Computed properties of BaSrCa2S4 (Cmmm)

This crystal was built from BaSr3S4 (Cmmm) by replacing 66.7% of the Sr by Ca in an ordered pattern.

Structure relaxed by r2SCAN in our DFT code. Relaxed separately: the hybrid HSE06 (VASP) and PBEsol (our DFT code).

Computing times, on virtual CPUs of a shared Intel Xeon server
Method | k-points | One run
r2SCAN (our DFT code) | 4×4×6 | 2 min on 1 CPU
PBEsol (our DFT code) | 4×4×6 | 1.7 min on 1 CPU
HSE06 (VASP) | 2×2×4 | not given
One run is the wall time to compute the 8-atom cell from scratch, at fixed geometry with those k-points, plus any analysis of its bands, orbitals and charges, which differs between methods. Semilocal runs correct the energies, forces and stresses of HSE06 (VASP) for a coarse k-mesh, and a single run's time leaves them out.

The formation energy's elemental references include the S8 molecule. The HSE06 k-mesh is coarse, which can put its gap about 0.05 eV off.

The crystal is orthorhombic (Cmmm). Its primitive cell in extended XYZ format, in Å:
8
Lattice="4.2486 -5.9977 0 4.2486 5.9977 0 0 0 4.2406" pbc="T T T"
S 2.211 0 2.12
S 6.286 0 2.12
S 4.249 -2.942 0
S 4.249 2.942 0
Sr 4.249 0 0
Ca 2.124 2.999 2.12
Ca 2.124 -2.999 2.12
Ba 0 0 0

Ba has 6 S at 3.06 Å; Sr has 6 S at 2.94 Å; Ca has 6 S at 3.00 Å.

Property | Method and value
Band gap (eV) | r2SCAN gives 2.69, HSE06 gives 3.30, PBEsol gives 2.09
Formation energy (eV/atom) | r2SCAN gives −2.392, HSE06 gives −2.228, PBEsol gives −2.131
Volume per atom (Å³) | r2SCAN gives 27.01, HSE06 gives 26.95, PBEsol gives 26.04
Mean static permittivity | r2SCAN gives 15.7, PBEsol gives 16.9
Bulk modulus (GPa) | PBEsol gives 54
Harmonic-mean hole mass (m_e) | r2SCAN gives 0.56, HSE06 gives 0.53, PBEsol gives 0.50

In r2SCAN the gap is direct; the valence edge is mainly S p; the conduction edge is mainly Ca d, Ba d and Sr d.

At 0 K, r2SCAN finds no imaginary vibration at the zone centre. Its r2SCAN energy of mixing from BaSr3S4 and BaCa3S4 in the Cmmm structure is +35 meV/atom.